Relaxed structures: Mg3Cd4ZnO8

The amount of F in Mg3Cd4ZnO8 was varied, by putting it in place of one O atom (next to 5 Cd and 1 Zn) in cells of 32 and 16 atoms. In each cell the atoms and the lattice relaxed.

Mg3Cd4ZnO8 (Pmm2), relaxed in PBEsol (our DFT code):
{"group": "Pmm2", "cell": {"a": 3.168, "b": 6.36, "c": 8.961}, "sites": [["Cd", "1a", 0, 0, 0.0045], ["Cd", "1b", 0, 0.5, 0.4964], ["Cd", "2h", 0.5, 0.2502, 0.751], ["Mg", "1a", 0, 0, 0.489], ["Mg", "2h", 0.5, 0.2502, 0.2496], ["O", "1a", 0, 0, 0.2569], ["O", "1a", 0, 0, 0.7318], ["O", "1b", 0, 0.5, 0.2435], ["O", "1b", 0, 0.5, 0.7665], ["O", "2h", 0.5, 0.2309, 0.4832], ["O", "2h", 0.5, 0.2668, 0.0158], ["Zn", "1b", 0, 0.5, 0.0122]]}

Mg3Cd4ZnO8 (Pmm2), relaxed in N12 (VASP):
{"group": "Pmm2", "cell": {"a": 3.161, "b": 6.354, "c": 8.93}, "sites": [["Cd", "1a", 0, 0, 0.0047], ["Cd", "1b", 0, 0.5, 0.4966], ["Cd", "2h", 0.5, 0.2496, 0.7507], ["Mg", "1a", 0, 0, 0.4866], ["Mg", "2h", 0.5, 0.25, 0.2502], ["O", "1a", 0, 0, 0.2577], ["O", "1a", 0, 0, 0.7271], ["O", "1b", 0, 0.5, 0.2439], ["O", "1b", 0, 0.5, 0.7692], ["O", "2h", 0.5, 0.229, 0.4811], ["O", "2h", 0.5, 0.2668, 0.0184], ["Zn", "1b", 0, 0.5, 0.0133]]}

F substituting for O (next to 5 Cd and 1 Zn) in Mg3Cd4ZnO8 (Pmm2), 6.25% F, relaxed in r2SCAN (our DFT code):
32
Lattice="6.3555 0 0 0 -6.3881 0 -3.1778 0 -9.079" pbc="T T T"
Zn 3.178 -3.194 -8.958
Cd 0 0 -9.04
Cd 3.178 0 -9.023
O -1.577 -4.676 -8.93
O 1.577 -4.676 -8.93
O -1.577 -1.712 -8.93
O 1.577 -1.712 -8.93
Zn 0 -3.194 -8.816
O 3.178 -3.194 -6.887
Mg -1.593 -4.803 -6.812
Mg 1.593 -4.803 -6.812
O 0 -3.194 -6.819
Mg -1.593 -1.585 -6.812
Mg 1.593 -1.585 -6.812
O 0 0 -6.75
O 3.178 0 -6.755
O -1.601 -4.914 -4.712
O 1.601 -4.914 -4.712
O -1.601 -1.474 -4.712
O 1.601 -1.474 -4.712
Mg 0 0 -4.679
Mg 3.178 0 -4.665
Cd 0 -3.194 -4.563
Cd 3.178 -3.194 -4.647
O 0 0 -2.499
O 3.178 0 -2.458
Cd 1.56 -4.821 -2.279
Cd 4.795 -4.821 -2.279
Cd 1.56 -1.567 -2.279
Cd 4.795 -1.567 -2.279
O 0 -3.194 -2.125
F 3.178 -3.194 -1.964

F substituting for O (next to 5 Cd and 1 Zn) in Mg3Cd4ZnO8 (Pmm2), 6.25% F, relaxed in PBEsol (our DFT code):
32
Lattice="6.35 0 0 0 -6.3775 0 -3.175 0 -9.0655" pbc="T T T"
Zn 3.175 -3.189 -8.954
Cd 0 0 -9.027
Cd 3.175 0 -9.007
O -1.573 -4.664 -8.928
O 1.573 -4.664 -8.928
O -1.573 -1.714 -8.928
O 1.573 -1.714 -8.928
Zn 0 -3.189 -8.808
O 3.175 -3.189 -6.884
Mg -1.591 -4.792 -6.804
Mg 1.591 -4.792 -6.804
O 0 -3.189 -6.808
Mg -1.591 -1.586 -6.804
Mg 1.591 -1.586 -6.804
O 0 0 -6.738
O 3.175 0 -6.744
O -1.602 -4.901 -4.695
O 1.602 -4.901 -4.695
O -1.602 -1.476 -4.695
O 1.602 -1.476 -4.695
Mg 0 0 -4.661
Cd 0 -3.189 -4.55
Cd 3.175 -3.189 -4.645
Mg 3.175 0 -4.643
O 0 0 -2.497
O 3.175 0 -2.448
Cd 1.556 -4.816 -2.27
Cd 4.794 -4.816 -2.27
Cd 1.556 -1.562 -2.27
Cd 4.794 -1.562 -2.27
O 0 -3.189 -2.112
F 3.175 -3.189 -1.992

F substituting for O (next to 5 Cd and 1 Zn) in Mg3Cd4ZnO8 (Pmm2), 6.25% F, relaxed in N12 (VASP):
32
Lattice="6.3253 0 0 0 -6.3632 0 -3.1627 0 -9.0524" pbc="T T T"
Cd 0 0 -9.014
Cd 3.163 0 -9.001
O -1.57 -4.657 -8.887
O 1.57 -4.657 -8.887
Zn 3.163 -3.182 -8.921
O -1.57 -1.706 -8.887
O 1.57 -1.706 -8.887
Zn 0 -3.182 -8.771
O 3.163 -3.182 -6.862
Mg -1.587 -4.788 -6.79
Mg 1.587 -4.788 -6.79
O 0 -3.182 -6.79
Mg -1.587 -1.576 -6.79
Mg 1.587 -1.576 -6.79
O 0 0 -6.726
O 3.163 0 -6.732
O -1.592 -4.909 -4.719
O 1.592 -4.909 -4.719
O -1.592 -1.454 -4.719
O 1.592 -1.454 -4.719
Mg 0 0 -4.676
Mg 3.163 0 -4.668
Cd 3.163 -3.182 -4.626
Cd 0 -3.182 -4.547
O 0 0 -2.538
O 3.163 0 -2.498
Cd 1.555 -4.801 -2.283
Cd 4.77 -4.801 -2.283
Cd 1.555 -1.562 -2.283
Cd 4.77 -1.562 -2.283
O 0 -3.182 -2.076
F 3.163 -3.182 -1.889

F substituting for O (next to 5 Cd and 1 Zn) in Mg3Cd4ZnO8 (Pmm2), 12.5% F, relaxed in r2SCAN (our DFT code):
16
Lattice="3.0902 0 0 0 6.2358 0 0 0 9.7871" pbc="T T T"
Cd 0 0 0.011
O 1.545 1.673 0.332
Zn 0 3.118 0.343
O 1.545 4.563 0.332
Mg 1.545 1.538 2.377
Mg 1.545 4.697 2.377
O 0 0 2.488
O 0 3.118 2.483
Mg 0 0 4.49
O 1.545 1.38 4.649
O 1.545 4.856 4.649
Cd 0 3.118 4.721
Cd 1.545 1.583 7.041
Cd 1.545 4.653 7.041
O 0 0 7.384
F 0 3.118 8.002

F substituting for O (next to 5 Cd and 1 Zn) in Mg3Cd4ZnO8 (Pmm2), 12.5% F, relaxed in PBEsol (our DFT code):
16
Lattice="3.0738 0 0 0 6.1973 0 0 0 9.9099" pbc="T T T"
Zn 0 3.099 0.336
O 1.537 1.665 0.355
O 1.537 4.533 0.355
Mg 1.537 1.529 2.393
Mg 1.537 4.668 2.393
O 0 0 2.538
O 0 3.099 2.521
Mg 0 0 4.544
O 1.537 1.375 4.735
O 1.537 4.823 4.735
Cd 0 3.099 4.755
Cd 1.537 1.571 7.094
Cd 1.537 4.626 7.094
O 0 0 7.524
F 0 3.099 8.097
Cd 0 0 9.902

F substituting for O (next to 5 Cd and 1 Zn) in Mg3Cd4ZnO8 (Pmm2), 12.5% F, relaxed in N12 (VASP):
16
Lattice="3.0293 0 0 0 6.1196 0 0 0 10.2425" pbc="T T T"
Zn 0 3.06 0.333
O 1.515 1.64 0.45
O 1.515 4.48 0.45
Mg 1.515 1.511 2.437
Mg 1.515 4.608 2.437
O 0 3.06 2.62
O 0 0 2.655
Mg 0 0 4.622
O 1.515 1.335 4.918
Cd 0 3.06 4.851
O 1.515 4.785 4.918
Cd 1.515 1.557 7.266
Cd 1.515 4.562 7.266
O 0 0 7.851
F 0 3.06 8.424
Cd 0 0 10.198
